Monoclinic Mg5CdSeTe5 from first principles

Mg5CdSeTe5 was derived from Cd6SeTe5 (Cm; itself made from CdTe by substitution) by replacing 83.3% of the Cd by Mg in an ordered pattern.

VASP relaxed the cell in PBEsol, with PBE PAW potentials (Mg, Se, Cd, Te), a 450 eV cutoff, Gaussian smearing of 0.02 eV. That geometry also served for the hybrid HSE06@PBE (GPAW).

Computing times, on virtual CPUs of a shared server
Method | k-points | One run
PBEsol (VASP) | 5×5×3 | not given
r2SCAN (GPAW) | 5×5×3 | 12 min on 8 CPUs
HSE06@PBE (GPAW) | 3×3×2 | 5.6 min on 4 CPUs
One run is the wall time to compute the 12-atom cell from scratch, at fixed geometry with those k-points, plus any analysis of its bands, orbitals and charges, which differs between methods.

Spin-orbit coupling is left out of the properties listed below, though the crystal holds Te.

data_Mg5CdSeTe5
_symmetry_space_group_name_H-M 'Cm'
_symmetry_Int_Tables_number 8
_cell_length_a 23.422
_cell_length_b 4.516
_cell_length_c 7.326
_cell_angle_alpha 90
_cell_angle_beta 90.03
_cell_angle_gamma 90
loop_
_atom_site_label
_atom_site_fract_x
_atom_site_fract_y
_atom_site_fract_z
Se1 0.4431 0 0.6141
Mg1 0.1103 0 0.0027
Mg2 0.5485 0 0.5094
Mg3 0.7784 0 0.0026
Mg4 0.2223 0 0.5057
Cd1 0.4445 0 0.9784
Mg5 0.8958 0 0.5102
Te1 0.1085 0 0.6235
Te2 0.5545 0 0.1281
Te3 0.7815 0 0.6232
Te4 0.2221 0 0.1262
Te5 0.8904 0 0.126

Method | Band gap (eV) | Formation energy (eV/atom) | Volume per atom (Å³)
PBEsol | 1.88 | −0.796 | 32.29
HSE06@PBE | 2.75 | n/a | n/a

In PBEsol the gap is direct; the valence edge is mainly Te p; the conduction edge is mainly Te s and Mg s. Local-orbital LDA in the program CP2K has no result, as its relaxation didn't settle in 14 steps.

At 0 K, the machine-learned potential MACE-MPA-0+D3(BJ) finds no imaginary vibration in a supercell of 24 atoms. Its PBEsol energy of mixing from Cd6SeTe5 and Mg6SeTe5 in the Cm structure is +4 meV/atom.